Trigonal PbSi5C4Ge2 from first principles

PbSi5C4Ge2 was modelled from SnSi5C4Ge2 (R3; itself made from SiC by substitution) by replacing Sn by Pb.

How was it computed?
The geometry is from r2SCAN (VASP, 520 eV cutoff) under symmetry constraints. Single-point runs followed with the hybrid HSE06@PBE (GPAW). Values from PBEsol (GPAW) follow a separate relaxation.

Computing times, on virtual CPUs of a shared Intel Xeon server
Method | k-points | One run
r2SCAN (VASP) | 6×6×6 | not given
r2SCAN (GPAW) | 6×6×6 | 9.4 min on 8 CPUs
PBEsol (GPAW) | 6×6×6 | 5 min on 2 CPUs
mBJ (VASP) | 6×6×6 | not given
HSE06@PBE (GPAW) | 3×3×3 | 1.8 min on 2 CPUs
One run is the wall time to compute the 12-atom cell from scratch, at fixed geometry with those k-points, plus any analysis of its bands, orbitals and charges, which differs between methods.

Spin-orbit coupling is left out of the properties listed below, though the crystal holds Pb. The formation energy's elemental references include diamond-cubic C.

What does the calculation predict?
Band gap (eV): r2SCAN gives 0.33, HSE06@PBE gives 0.75, PBEsol gives 0.06
Formation energy (eV/atom): r2SCAN gives 0.319, PBEsol gives 0.364
Volume per atom (Å³): r2SCAN gives 14.68, PBEsol gives 14.66
Harmonic-mean electron mass (m_e): r2SCAN gives 0.550

In r2SCAN the gap is indirect; the valence edge is mainly Ge p and C p. The tight-binding model GFN1-xTB has no result, as it failed a test of convergence.

What is known of its stability?
At 0 K, the machine-learned potential MACE-MPA-0 finds no imaginary vibration at the zone centre. In r2SCAN it is unstable against its elements.

Where are the atoms?
The crystal is trigonal (R3). Its primitive cell in extended XYZ format, in Å:
12
Lattice="2.9975 1.7306 5.6597 -2.9975 1.7306 5.6597 0 -3.4613 5.6597" pbc="T T T"
C -0.623 1.697 6.427
C -1.158 -1.388 6.427
C 0 0 9.206
C 1.781 -0.309 6.427
Si -0.806 1.487 8.345
Si 0 0 11.401
Si -0.885 -1.442 8.345
Si 0 0 5.782
Si 1.691 -0.045 8.345
Ge 0 0 14.742
Ge 0 0 3.432
Pb 0 0 0.265